Relaxed structures: In4Au3SnBi

In In4Au3SnBi, one In atom in 16 (site 4 of 4) was replaced by Zn, Ga or Ge. All runs used one cell of 36 atoms, in which the atoms and the lattice relaxed.

Zn substituting for In (site 4 of 4) in In4Au3SnBi (P3m1), 1 in 16, relaxed in r2SCAN:
{"group": "P3m1", "cell": {"a": 9.283, "c": 11.873}, "sites": [["Au", "1a", 0, 0, 0.6369], ["Au", "1b", "1/3", "2/3", 0.0078], ["Au", "1c", "2/3", "1/3", 0.3359], ["Au", "3d", 0.1679, 0.3358, 0.3271], ["Au", "3d", 0.3286, 0.1643, 0.0127], ["Au", "3d", 0.5014, 0.0027, 0.656], ["Bi", "1b", "1/3", "2/3", 0.7543], ["Bi", "3d", 0.317, 0.1585, 0.7583], ["In", "1a", 0, 0, 0.4044], ["In", "1b", "1/3", "2/3", 0.2513], ["In", "1c", "2/3", "1/3", 0.5773], ["In", "3d", 0.0005, 0.5002, 0.4167], ["In", "3d", 0.1678, 0.3356, 0.5675], ["In", "3d", 0.3363, 0.1682, 0.2543], ["In", "3d", 0.5021, 0.0041, 0.9149], ["Sn", "1c", "2/3", "1/3", 0.0904], ["Sn", "3d", 0.1673, 0.3347, 0.0865], ["Zn", "1a", 0, 0, 0.9596]]}

Zn substituting for In (site 4 of 4) in In4Au3SnBi (P3m1), 1 in 16, relaxed in PBEsol:
{"group": "P3m1", "cell": {"a": 9.249, "c": 11.743}, "sites": [["Au", "1a", 0, 0, 0.6389], ["Au", "1b", "1/3", "2/3", 0.0072], ["Au", "1c", "2/3", "1/3", 0.3356], ["Au", "3d", 0.1681, 0.3361, 0.3277], ["Au", "3d", 0.3279, 0.1639, 0.0112], ["Au", "3d", 0.5015, 0.003, 0.6585], ["Bi", "1b", "1/3", "2/3", 0.7534], ["Bi", "3d", 0.3169, 0.1584, 0.7576], ["In", "1a", 0, 0, 0.4043], ["In", "1b", "1/3", "2/3", 0.2512], ["In", "1c", "2/3", "1/3", 0.578], ["In", "3d", 0.0001, 0.5001, 0.417], ["In", "3d", 0.168, 0.3361, 0.5689], ["In", "3d", 0.336, 0.168, 0.2541], ["In", "3d", 0.5019, 0.0038, 0.916], ["Sn", "1c", "2/3", "1/3", 0.0893], ["Sn", "3d", 0.1669, 0.3338, 0.086], ["Zn", "1a", 0, 0, 0.9508]]}

Zn substituting for In (site 4 of 4) in In4Au3SnBi (P3m1), 1 in 16, relaxed in HSE06:
{"group": "P3m1", "cell": {"a": 9.309, "c": 11.836}, "sites": [["Au", "1a", 0, 0, 0.6427], ["Au", "1b", "1/3", "2/3", 0.0083], ["Au", "1c", "2/3", "1/3", 0.3344], ["Au", "3d", 0.1677, 0.3354, 0.3273], ["Au", "3d", 0.3287, 0.1644, 0.0117], ["Au", "3d", 0.501, 0.002, 0.6576], ["Bi", "1b", "1/3", "2/3", 0.7543], ["Bi", "3d", 0.3198, 0.1599, 0.7575], ["In", "1a", 0, 0, 0.4072], ["In", "1b", "1/3", "2/3", 0.2516], ["In", "1c", "2/3", "1/3", 0.5768], ["In", "3d", 0.0004, 0.5002, 0.4169], ["In", "3d", 0.1674, 0.3349, 0.5688], ["In", "3d", 0.3355, 0.1677, 0.2542], ["In", "3d", 0.5017, 0.0033, 0.9158], ["Sn", "1c", "2/3", "1/3", 0.0898], ["Sn", "3d", 0.1667, 0.3334, 0.0861], ["Zn", "1a", 0, 0, 0.9471]]}

Ga substituting for In (site 4 of 4) in In4Au3SnBi (P3m1), 1 in 16, relaxed in r2SCAN:
{"group": "P3m1", "cell": {"a": 9.287, "c": 11.899}, "sites": [["Au", "1a", 0, 0, 0.641], ["Au", "1b", "1/3", "2/3", 0.0115], ["Au", "1c", "2/3", "1/3", 0.3331], ["Au", "3d", 0.1677, 0.3354, 0.3295], ["Au", "3d", 0.3278, 0.1639, 0.0143], ["Au", "3d", 0.5013, 0.0026, 0.6532], ["Bi", "1b", "1/3", "2/3", 0.755], ["Bi", "3d", 0.3228, 0.1614, 0.7572], ["Ga", "1a", 0, 0, 0.9332], ["In", "1a", 0, 0, 0.408], ["In", "1b", "1/3", "2/3", 0.2526], ["In", "1c", "2/3", "1/3", 0.5745], ["In", "3d", 0.1677, 0.3354, 0.5689], ["In", "3d", 0.3349, 0.1675, 0.2549], ["In", "3d", 0.5001, 0.0001, 0.4161], ["In", "3d", 0.5014, 0.0028, 0.9167], ["Sn", "1c", "2/3", "1/3", 0.0894], ["Sn", "3d", 0.1671, 0.3342, 0.0899]]}

Ga substituting for In (site 4 of 4) in In4Au3SnBi (P3m1), 1 in 16, relaxed in PBEsol:
{"group": "P3m1", "cell": {"a": 9.263, "c": 11.747}, "sites": [["Au", "1a", 0, 0, 0.6464], ["Au", "1b", "1/3", "2/3", 0.0111], ["Au", "1c", "2/3", "1/3", 0.332], ["Au", "3d", 0.1674, 0.3348, 0.3301], ["Au", "3d", 0.3269, 0.1634, 0.0116], ["Au", "3d", 0.5012, 0.0024, 0.6556], ["Bi", "1b", "1/3", "2/3", 0.7542], ["Bi", "3d", 0.3246, 0.1623, 0.756], ["Ga", "1a", 0, 0, 0.929], ["In", "1a", 0, 0, 0.4099], ["In", "1b", "1/3", "2/3", 0.2533], ["In", "1c", "2/3", "1/3", 0.5748], ["In", "3d", 0.1676, 0.3352, 0.5708], ["In", "3d", 0.3345, 0.1672, 0.2542], ["In", "3d", 0.5002, 0.0004, 0.4158], ["In", "3d", 0.501, 0.0019, 0.9177], ["Sn", "1c", "2/3", "1/3", 0.0873], ["Sn", "3d", 0.1667, 0.3335, 0.0889]]}

Ga substituting for In (site 4 of 4) in In4Au3SnBi (P3m1), 1 in 16, relaxed in HSE06:
{"group": "P3m1", "cell": {"a": 9.313, "c": 11.863}, "sites": [["Au", "1a", 0, 0, 0.6479], ["Au", "1b", "1/3", "2/3", 0.0117], ["Au", "1c", "2/3", "1/3", 0.3318], ["Au", "3d", 0.1673, 0.3347, 0.3296], ["Au", "3d", 0.3282, 0.1641, 0.0126], ["Au", "3d", 0.5011, 0.0023, 0.6545], ["Bi", "1b", "1/3", "2/3", 0.7543], ["Bi", "3d", 0.3262, 0.1631, 0.7562], ["Ga", "1a", 0, 0, 0.9275], ["In", "1a", 0, 0, 0.4116], ["In", "1b", "1/3", "2/3", 0.2529], ["In", "1c", "2/3", "1/3", 0.5738], ["In", "3d", 0.1673, 0.3346, 0.5701], ["In", "3d", 0.3342, 0.1671, 0.2545], ["In", "3d", 0.5, 0, 0.4161], ["In", "3d", 0.5008, 0.0017, 0.9172], ["Sn", "1c", "2/3", "1/3", 0.0885], ["Sn", "3d", 0.1666, 0.3331, 0.0893]]}

Ge substituting for In (site 4 of 4) in In4Au3SnBi (P3m1), 1 in 16, relaxed in r2SCAN:
{"group": "P3m1", "cell": {"a": 9.305, "c": 11.875}, "sites": [["Au", "1a", 0, 0, 0.644], ["Au", "1b", "1/3", "2/3", 0.0127], ["Au", "1c", "2/3", "1/3", 0.3333], ["Au", "3d", 0.1671, 0.3343, 0.3298], ["Au", "3d", 0.3289, 0.1644, 0.0148], ["Au", "3d", 0.5008, 0.0015, 0.6519], ["Bi", "1b", "1/3", "2/3", 0.7543], ["Bi", "3d", 0.3262, 0.1631, 0.7552], ["Ge", "1a", 0, 0, 0.9318], ["In", "1a", 0, 0, 0.4097], ["In", "1b", "1/3", "2/3", 0.2546], ["In", "1c", "2/3", "1/3", 0.5745], ["In", "3d", 0.0001, 0.5001, 0.4148], ["In", "3d", 0.1673, 0.3345, 0.5696], ["In", "3d", 0.335, 0.1675, 0.2555], ["In", "3d", 0.5009, 0.0018, 0.9173], ["Sn", "1c", "2/3", "1/3", 0.0887], ["Sn", "3d", 0.1668, 0.3335, 0.0899]]}

Ge substituting for In (site 4 of 4) in In4Au3SnBi (P3m1), 1 in 16, relaxed in PBEsol:
{"group": "P3m1", "cell": {"a": 9.283, "c": 11.713}, "sites": [["Au", "1a", 0, 0, 0.6518], ["Au", "1b", "1/3", "2/3", 0.0121], ["Au", "1c", "2/3", "1/3", 0.3318], ["Au", "3d", 0.1668, 0.3336, 0.3307], ["Au", "3d", 0.3275, 0.1637, 0.0117], ["Au", "3d", 0.5007, 0.0013, 0.6541], ["Bi", "1b", "1/3", "2/3", 0.7535], ["Bi", "3d", 0.3288, 0.1644, 0.7545], ["Ge", "1a", 0, 0, 0.9257], ["In", "1a", 0, 0, 0.4128], ["In", "1b", "1/3", "2/3", 0.2552], ["In", "1c", "2/3", "1/3", 0.5742], ["In", "3d", 0.167, 0.3339, 0.5718], ["In", "3d", 0.3342, 0.1671, 0.2546], ["In", "3d", 0.5002, 0.0003, 0.4143], ["In", "3d", 0.5005, 0.001, 0.9184], ["Sn", "1c", "2/3", "1/3", 0.0863], ["Sn", "3d", 0.1664, 0.3328, 0.0888]]}

Ge substituting for In (site 4 of 4) in In4Au3SnBi (P3m1), 1 in 16, relaxed in HSE06:
{"group": "P3m1", "cell": {"a": 9.331, "c": 11.833}, "sites": [["Au", "1a", 0, 0, 0.6515], ["Au", "1b", "1/3", "2/3", 0.0128], ["Au", "1c", "2/3", "1/3", 0.3318], ["Au", "3d", 0.1668, 0.3336, 0.3299], ["Au", "3d", 0.328, 0.164, 0.0125], ["Au", "3d", 0.5005, 0.0011, 0.6537], ["Bi", "1b", "1/3", "2/3", 0.7539], ["Bi", "3d", 0.3289, 0.1644, 0.7544], ["Ge", "1a", 0, 0, 0.9264], ["In", "1a", 0, 0, 0.4133], ["In", "1b", "1/3", "2/3", 0.2552], ["In", "1c", "2/3", "1/3", 0.5737], ["In", "3d", 0.0002, 0.5001, 0.4149], ["In", "3d", 0.1668, 0.3336, 0.5708], ["In", "3d", 0.3345, 0.1672, 0.2548], ["In", "3d", 0.5005, 0.001, 0.9178], ["Sn", "1c", "2/3", "1/3", 0.0872], ["Sn", "3d", 0.1662, 0.3324, 0.0893]]}
